Relaxed structures: Nb8CN7

Shear strain was applied to Nb8CN7 between [1-100] and [0001]. The strain is the decrease of the right angle between them, in hundredths of a radian. Only the atoms relaxed in the strained cells.

Nb8CN7 (P-3m1), +1.5% shear strain between [1-100] and [0001], relaxed in PBE (VASP):
{"group": "C2/m", "cell": {"a": 10.381, "b": 5.993, "c": 5.534, "beta": 90.86}, "sites": [["C", "2c", 0, 0, 0.5], ["N", "2a", 0, 0, 0], ["N", "2b", 0, 0.5, 0], ["N", "2d", 0, 0.5, 0.5], ["N", "4e", 0.25, 0.25, 0], ["N", "4f", 0.25, 0.25, 0.5], ["Nb", "4i", 0.1662, 0, 0.2521], ["Nb", "4i", 0.1668, 0.5, 0.2484], ["Nb", "8j", 0.0832, 0.2496, 0.7481]]}

Nb8CN7 (P-3m1), +3% shear strain between [1-100] and [0001], relaxed in PBE (VASP):
{"group": "C2/m", "cell": {"a": 10.382, "b": 5.993, "c": 5.534, "beta": 91.72}, "sites": [["C", "2c", 0, 0, 0.5], ["N", "2a", 0, 0, 0], ["N", "2b", 0, 0.5, 0], ["N", "2d", 0, 0.5, 0.5], ["N", "4e", 0.25, 0.25, 0], ["N", "4f", 0.25, 0.25, 0.5], ["Nb", "4i", 0.1663, 0, 0.2522], ["Nb", "4i", 0.167, 0.5, 0.2484], ["Nb", "8j", 0.0831, 0.2498, 0.7481]]}

Nb8CN7 (P-3m1), +4.5% shear strain between [1-100] and [0001], relaxed in PBE (VASP):
{"group": "C2/m", "cell": {"a": 10.383, "b": 5.993, "c": 5.535, "beta": 92.58}, "sites": [["C", "2c", 0, 0, 0.5], ["N", "2a", 0, 0, 0], ["N", "2b", 0, 0.5, 0], ["N", "2d", 0, 0.5, 0.5], ["N", "4e", 0.25, 0.25, 0], ["N", "4f", 0.25, 0.25, 0.5], ["Nb", "4i", 0.1664, 0, 0.2523], ["Nb", "4i", 0.1673, 0.5, 0.2484], ["Nb", "8j", 0.0828, 0.2499, 0.7482]]}
